GaAl4BAs6 (P3m1)

GaAl4BAs6 was modelled from InAl4BAs6 (P3m1; itself made from AlAs by substitution) by replacing In by Ga.

How was it computed?
We optimised the atoms and lattice with plane-wave r2SCAN in VASP, keeping the symmetry. We then ran the hybrid HSE06 (VASP) on the result. For comparison we relaxed it with PBEsol (VASP).

Computing times, on virtual CPUs of a shared Intel Xeon server
Method | k-points | One run
r2SCAN (VASP) | 10×10×2 | not given
PBEsol (VASP) | 10×10×2 | not given
r2SCAN+D3(BJ) (GPAW) | 10×10×2 | 3.6 min on 4 CPUs
HSE06 (VASP) | 10×10×2 | not given
revPBE0 (VASP) | 4×4×1 | not given
One run is the wall time to compute the 12-atom cell from scratch, at fixed geometry with those k-points, plus any analysis of its bands, orbitals and charges, which differs between methods. HSE06 (VASP) takes its exact exchange from every second k-point along each axis. Semilocal runs correct the energies, forces and stresses of revPBE0 (VASP) for a coarse k-mesh, and a single run's time leaves them out.

Where are the atoms?
The crystal is trigonal (P3m1). Its primitive cell in POSCAR format:
GaAl4BAs6
1.0
3.9213 0 0
-1.9606 3.3959 0
0 0 19.2775
B Al As Ga
1 4 6 1
Direct
0.6667 0.3333 0.8285
0 0 0.9899
0.3333 0.6667 0.1617
0.6667 0.3333 0.3337
0 0 0.5058
0.3333 0.6667 0.0346
0.6667 0.3333 0.2066
0 0 0.3786
0.3333 0.6667 0.5502
0.6667 0.3333 0.7214
0 0 0.8621
0.3333 0.6667 0.677

What does the calculation predict?
Band gap (eV): r2SCAN gives 0.45, HSE06 gives 0.91, PBEsol gives 0.19
Formation energy (eV/atom): r2SCAN gives −0.402, PBEsol gives −0.235
Volume per atom (Å³): r2SCAN gives 21.39, PBEsol gives 21.37
Bulk modulus (GPa): r2SCAN gives 80, PBEsol gives 76

In r2SCAN the gap is direct; the valence edge is mainly As p; the conduction edge is mainly B s and As s. revPBE0 typically makes a semiconductor's gap 0.6 eV too wide. The hybrid revPBE0 in the program VASP disagrees on the band gap, giving 1.62 eV.

What is known of its stability?
At 0 K, PBEsol finds no imaginary vibration at the zone centre.